Relaxed structures: Hg2ZnSTe2

Films of Hg2ZnSTe2 with (100) faces were cut to different thicknesses. Each has the bulk's composition, and bare surfaces. Indices refer to the conventional cell of the ordered crystal (I-4m2). The in-plane lattice was held at the bulk's, and all atoms relaxed.

Hg2ZnSTe2 (I-4m2), relaxed in r2SCAN+D3(BJ)-ATM:
{"group": "I-4m2", "cell": {"a": 4.374, "c": 18.487}, "sites": [["Hg", "4e", 0, 0, 0.3255], ["S", "2d", 0, 0.5, 0.75], ["Te", "4f", 0, 0.5, 0.0798], ["Zn", "2a", 0, 0, 0]]}

The (100) surface of Hg2ZnSTe2 (I-4m2), 4.3 Å film, relaxed in r2SCAN:
12
Lattice="4.3942 0 0 0 18.563 0 0 0 15.1704" pbc="T T F"
Te 0 8.299 5.938
Te 0 1.369 5.999
Hg 2.197 2.805 6.877
S 0 14.199 7.031
Zn 2.197 9.132 7.1
Hg 0 5.963 7.401
Hg 2.197 15.245 7.77
S 2.197 4.917 8.139
Zn 0 18.413 8.07
Hg 0 12.087 8.294
Te 2.197 10.65 9.172
Te 2.197 17.58 9.232

The (100) surface of Hg2ZnSTe2 (I-4m2), 4.3 Å film, relaxed in PBEsol:
12
Lattice="4.353 0 0 0 18.4315 0 0 0 15.1704" pbc="T T F"
Te 0 8.238 5.936
Te 0 1.357 5.998
Hg 2.176 2.788 6.87
S 0 14.097 7.045
Zn 2.176 9.071 7.103
Hg 0 5.919 7.391
Hg 2.176 15.135 7.779
S 2.176 4.882 8.126
Zn 0 18.287 8.068
Hg 0 12.003 8.301
Te 2.176 10.573 9.172
Te 2.176 17.454 9.234

The (100) surface of Hg2ZnSTe2 (I-4m2), 4.3 Å film, relaxed in r2SCAN+D3(BJ)-ATM:
12
Lattice="4.3744 0 0 0 18.4822 0 0 0 15.1704" pbc="T T F"
Te 0 8.256 5.932
Te 0 1.361 5.997
Hg 2.187 2.797 6.895
S 0 14.136 6.994
Zn 2.187 9.091 7.1
Hg 0 5.943 7.422
Hg 2.187 15.184 7.748
Zn 0 18.332 8.07
S 2.187 4.895 8.177
Hg 0 12.039 8.276
Te 2.187 10.602 9.173
Te 2.187 17.497 9.239

The (100) surface of Hg2ZnSTe2 (I-4m2), 6.5 Å film, relaxed in r2SCAN:
18
Lattice="4.3942 0 0 0 18.563 0 0 0 17.3407" pbc="T T F"
Te 0 7.749 6.148
Te 0 1.553 6.327
S 0 13.938 6.451
Zn 2.197 8.933 6.881
Hg 2.197 15.084 6.928
Hg 2.197 3.045 7.04
Zn 0 0.305 8.67
S 2.197 4.968 8.67
Hg 0 6.495 8.67
Te 2.197 10.822 8.67
Hg 0 12.652 8.67
Te 2.197 17.298 8.67
Hg 2.197 3.045 10.3
Hg 2.197 15.084 10.413
Zn 2.197 8.933 10.459
S 0 13.938 10.89
Te 0 1.553 11.013
Te 0 7.749 11.193

The (100) surface of Hg2ZnSTe2 (I-4m2), 6.5 Å film, relaxed in PBEsol:
18
Lattice="4.353 0 0 0 18.4315 0 0 0 17.3407" pbc="T T F"
Te 0 7.685 6.171
Te 0 1.534 6.337
S 0 13.843 6.465
Zn 2.176 8.872 6.911
Hg 2.176 14.981 6.952
Hg 2.176 3.016 7.063
Zn 0 0.308 8.67
S 2.176 4.932 8.67
Hg 0 6.433 8.67
Te 2.176 10.768 8.67
Hg 0 12.573 8.67
Te 2.176 17.184 8.67
Hg 2.176 3.016 10.278
Zn 2.176 8.872 10.43
Hg 2.176 14.981 10.388
S 0 13.843 10.876
Te 0 1.534 11.004
Te 0 7.685 11.169

The (100) surface of Hg2ZnSTe2 (I-4m2), 6.5 Å film, relaxed in r2SCAN+D3(BJ)-ATM:
18
Lattice="4.3744 0 0 0 18.4822 0 0 0 17.3407" pbc="T T F"
Te 0 7.705 6.143
Te 0 1.541 6.326
S 0 13.869 6.447
Zn 2.187 8.892 6.883
Hg 2.187 15.022 6.93
Hg 2.187 3.04 7.042
Zn 0 0.31 8.67
S 2.187 4.954 8.67
Hg 0 6.479 8.67
Te 2.187 10.772 8.67
Hg 0 12.601 8.67
Te 2.187 17.224 8.67
Hg 2.187 3.04 10.299
Hg 2.187 15.022 10.411
Zn 2.187 8.892 10.458
S 0 13.869 10.894
Te 0 1.541 11.015
Te 0 7.705 11.198

The (100) surface of Hg2ZnSTe2 (I-4m2), 8.7 Å film, relaxed in r2SCAN:
24
Lattice="4.3942 0 0 0 18.563 0 0 0 19.5111" pbc="T T F"
Te 0 1.855 6.238
Te 0 7.673 6.3
S 0 13.828 6.264
Hg 2.197 14.946 6.815
Zn 2.197 8.812 7.12
Hg 2.197 3.14 7.318
Zn 0 0.193 8.238
Hg 0 12.442 8.368
Te 2.197 17.247 8.384
Hg 0 6.325 8.747
Te 2.197 10.74 8.855
S 2.197 4.896 9.074
S 0 14.177 10.437
Te 0 1.458 10.656
Hg 2.197 15.607 10.764
Hg 2.197 3.16 11.143
Te 0 7.966 11.127
Zn 2.197 9.475 11.273
Hg 0 12.421 12.193
Zn 0 18.093 12.391
Hg 0 5.664 12.696
S 2.197 4.546 13.247
Te 2.197 16.954 13.211
Te 2.197 11.137 13.274

The (100) surface of Hg2ZnSTe2 (I-4m2), 8.7 Å film, relaxed in PBEsol:
24
Lattice="4.353 0 0 0 18.4315 0 0 0 19.5111" pbc="T T F"
Te 0 1.812 6.25
Te 0 7.626 6.313
S 0 13.724 6.314
Hg 2.176 14.836 6.853
Zn 2.176 8.763 7.143
Hg 2.176 3.096 7.32
Zn 0 0.189 8.265
Hg 0 12.384 8.433
Te 2.176 17.118 8.418
Hg 0 6.284 8.743
Te 2.176 10.678 8.873
S 2.176 4.863 9.039
S 0 14.078 10.472
Te 0 1.462 10.638
Hg 2.176 15.5 10.768
Hg 2.176 3.168 11.078
Te 0 7.903 11.094
Zn 2.176 9.405 11.246
Hg 0 12.312 12.191
Zn 0 17.979 12.368
Hg 0 5.621 12.658
S 2.176 4.508 13.197
Te 2.176 16.842 13.198
Te 2.176 11.028 13.261

The (100) surface of Hg2ZnSTe2 (I-4m2), 8.7 Å film, relaxed in r2SCAN+D3(BJ)-ATM:
24
Lattice="4.3744 0 0 0 18.4822 0 0 0 19.5111" pbc="T T F"
Te 0 1.875 6.244
S 0 13.76 6.249
Te 0 7.607 6.311
Hg 2.187 14.883 6.815
Zn 2.187 8.75 7.136
Hg 2.187 3.15 7.347
Zn 0 0.206 8.231
Hg 0 12.374 8.345
Te 2.187 17.182 8.373
Hg 0 6.302 8.774
Te 2.187 10.682 8.857
S 2.187 4.881 9.117
S 0 14.122 10.394
Te 0 1.441 10.654
Hg 2.187 15.544 10.737
Te 0 7.941 11.138
Hg 2.187 3.133 11.166
Zn 2.187 9.447 11.28
Hg 0 12.391 12.164
Zn 0 17.991 12.375
Hg 0 5.642 12.696
Te 2.187 16.848 13.2
S 2.187 4.519 13.262
Te 2.187 11.117 13.267

The (100) surface of Hg2ZnSTe2 (I-4m2), 10.9 Å film, relaxed in r2SCAN:
30
Lattice="4.3942 0 0 0 18.563 0 0 0 21.6814" pbc="T T F"
Te 0 7.772 6.068
Te 0 1.528 6.302
S 0 13.837 6.456
Zn 2.197 8.907 6.9
Hg 2.197 14.942 6.923
Hg 2.197 2.929 7.179
Hg 0 6.297 8.442
Zn 0 0.158 8.537
Te 2.197 17.202 8.569
S 2.197 4.866 8.735
Te 2.197 10.798 8.678
Hg 0 12.586 8.699
Te 0 1.556 10.841
Hg 2.197 3.346 10.841
Te 0 7.824 10.841
Zn 2.197 9.302 10.841
S 0 14.039 10.841
Hg 2.197 15.533 10.841
S 2.197 4.866 12.946
Te 2.197 10.798 13.003
Hg 0 12.586 12.983
Zn 0 0.158 13.145
Te 2.197 17.202 13.113
Hg 0 6.297 13.239
Hg 2.197 2.929 14.502
Zn 2.197 8.907 14.782
Hg 2.197 14.942 14.758
S 0 13.837 15.225
Te 0 1.528 15.379
Te 0 7.772 15.613

The (100) surface of Hg2ZnSTe2 (I-4m2), 10.9 Å film, relaxed in PBEsol:
30
Lattice="4.353 0 0 0 18.4315 0 0 0 21.6814" pbc="T T F"
Te 0 7.704 6.108
Te 0 1.512 6.338
S 0 13.746 6.491
Zn 2.176 8.84 6.942
Hg 2.176 14.848 6.965
Hg 2.176 2.904 7.222
Hg 0 6.245 8.471
Zn 0 0.159 8.563
Te 2.176 17.083 8.602
Te 2.176 10.731 8.7
Hg 0 12.502 8.71
S 2.176 4.834 8.757
Te 0 1.549 10.841
Hg 2.176 3.324 10.841
Te 0 7.77 10.841
Zn 2.176 9.24 10.841
S 0 13.935 10.841
Hg 2.176 15.4 10.841
S 2.176 4.834 12.925
Te 2.176 10.731 12.981
Hg 0 12.502 12.972
Zn 0 0.159 13.118
Te 2.176 17.083 13.079
Hg 0 6.245 13.211
Hg 2.176 2.904 14.459
Zn 2.176 8.84 14.739
Hg 2.176 14.848 14.716
S 0 13.746 15.19
Te 0 1.512 15.344
Te 0 7.704 15.573

The (100) surface of Hg2ZnSTe2 (I-4m2), 10.9 Å film, relaxed in r2SCAN+D3(BJ)-ATM:
30
Lattice="4.3744 0 0 0 18.4822 0 0 0 21.6814" pbc="T T F"
Te 0 7.732 6.071
Te 0 1.517 6.308
S 0 13.767 6.46
Zn 2.187 8.867 6.909
Hg 2.187 14.878 6.935
Hg 2.187 2.921 7.192
Hg 0 6.275 8.447
Zn 0 0.16 8.544
Te 2.187 17.128 8.578
S 2.187 4.851 8.746
Te 2.187 10.749 8.687
Hg 0 12.533 8.706
Te 0 1.549 10.841
Hg 2.187 3.334 10.841
Te 0 7.788 10.841
Zn 2.187 9.259 10.841
S 0 13.979 10.841
Hg 2.187 15.465 10.841
S 2.187 4.851 12.935
Te 2.187 10.749 12.995
Hg 0 12.533 12.975
Zn 0 0.16 13.137
Te 2.187 17.128 13.104
Hg 0 6.275 13.234
Hg 2.187 2.921 14.489
Hg 2.187 14.878 14.746
Zn 2.187 8.867 14.772
S 0 13.767 15.222
Te 0 1.517 15.373
Te 0 7.732 15.611
